Crystal record: Pt6InAl (P4/mmm)

The starting structure is that of Pt3Al (Pm-3m), with half of the Al replaced by In in one ordered arrangement.

r2SCAN: meta-GGA DFT (our DFT code), gave the structure
HSE06: hybrid DFT (our DFT code), relaxed for itself
PBEsol: plane-wave DFT (our DFT code), relaxed for itself
MACE-MPA-0: machine-learned potential, relaxed for itself

Computing times, on virtual CPUs of a shared Intel Xeon server
Method | k-points | One run
r2SCAN (our DFT code) | 9×9×5 | 1.8 min on 1 CPU
r2SCAN (VASP) | 9×9×5 | not given
PBEsol (our DFT code) | 9×9×5 | 58 s on 1 CPU
r2SCAN+SOC (our DFT code) | 9×9×5 | 86 s on 6 CPUs
HSE06 (our DFT code) | 7×7×4 | 2.1 min on 8 CPUs
HSE12s (our DFT code) | 7×7×4 | 2.1 min on 8 CPUs
MACE-MPA-0 | n/a | under 1 s on 1 CPU
One run is the wall time to compute the 8-atom cell from scratch, at fixed geometry with those k-points, plus any analysis of its bands, orbitals and charges, which differs between methods.

HSE06 tends to make a metal's bands too wide and its moments too large, so a GGA is often nearer to measurement. The density of states is a broadened average over interpolated bands, and can be 20% or more from the value at the Fermi level itself.

The crystal is tetragonal (P4/mmm). Its primitive cell in POSCAR format:
Pt6InAl
1.0
3.9529 0 0
0 3.9529 0
0 0 7.9106
Al In Pt
1 1 6
Direct
0 0 0
0 0 0.5
0.5 0.5 0
0.5 0 0.2378
0 0.5 0.2378
0.5 0.5 0.5
0.5 0 0.7622
0 0.5 0.7622

Property | r2SCAN | HSE06 | PBEsol | MACE-MPA-0
Formation energy (eV/atom) | −0.578 | −0.679 | −0.540 | −0.537
Volume per atom (Å³) | 15.45 | 15.34 | 15.23 | 15.90
Bulk modulus (GPa) | n/a | n/a | 239 | 204
Density of states at E_F (states/eV per atom) | 0.70 | 0.57 | 0.71 | n/a
Shear modulus (GPa) | n/a | n/a | 83 | 65
Debye temperature from elasticity (K) | n/a | n/a | 290 | 259
Highest phonon at Γ (cm⁻¹) | 243 | n/a | 252 | 224

It has no band gap in r2SCAN, and the states at the Fermi level are mainly Pt d. It has none in HSE06 or HSE12s either.

At 0 K, r2SCAN finds no imaginary vibration at the zone centre.